Orthorhombic Co10Au2In3Bi from first principles

Co10Au2In3Bi was modelled from Pd5AuIn2 (I4/mmm) by replacing 25% of the In by Bi in an ordered pattern, then replacing Pd by Co.

r2SCAN: meta-GGA DFT (VASP), gave the structure
PBEsol: plane-wave DFT (VASP), relaxed for itself
MACE-MPA-0: machine-learned potential, relaxed for itself

Computing times, on virtual CPUs of a shared Intel Xeon server
Method | k-points | One run
r2SCAN (VASP) | 5×5×4 | 10 min on 16 CPUs
PBEsol (VASP) | 5×5×4 | 3.1 min on 12 CPUs
MACE-MPA-0 | n/a | under 1 s on 1 CPU
One run is the wall time to compute the 16-atom cell from scratch, at fixed geometry with those k-points, plus any analysis of its bands, orbitals and charges, which differs between methods.

A machine-learned potential finds that this structure, once disturbed, distorts and gains at least 41 meV per atom. r2SCAN tends to overstate a metal's moments. Bulk Co10Au2In3Bi was computed with parallel spins. At its relaxed geometry under PBEsol, one antiparallel start ends about 60 meV per magnetic atom higher, and no other order was tried. That test may not hold for r2SCAN, which finds much larger moments.

data_Co10Au2In3Bi
_symmetry_space_group_name_H-M 'Pmmm'
_symmetry_Int_Tables_number 47
_cell_length_a 5.563
_cell_length_b 5.678
_cell_length_c 7.503
_cell_angle_alpha 90
_cell_angle_beta 90
_cell_angle_gamma 90
loop_
_atom_site_label
_atom_site_fract_x
_atom_site_fract_y
_atom_site_fract_z
Co1 0 0 0
Co2 0.5 0.5 0.5
Co3 0.2506 0.2566 0.255
Bi1 0.5 0 0
In1 0 0.5 0.5
In2 0 0.5 0
In3 0.5 0 0.5
Au1 0 0 0.5
Au2 0.5 0.5 0

At 0 K, MACE-MPA-0 finds it unstable, with imaginary vibration at the zone centre (down to 62i cm⁻¹). In r2SCAN it is unstable against its elements.

Method | Formation energy (eV/atom) | Spin moment per atom (μB) | Volume per atom (Å³) | Bulk modulus (GPa)
r2SCAN | 0.270 | 1.07 | 14.81 | n/a
PBEsol | 0.285 | 0.68 | 13.60 | n/a
MACE-MPA-0 | 0.281 | n/a | 14.32 | 146

It has no band gap in r2SCAN, and the states at the Fermi level are mainly Co d.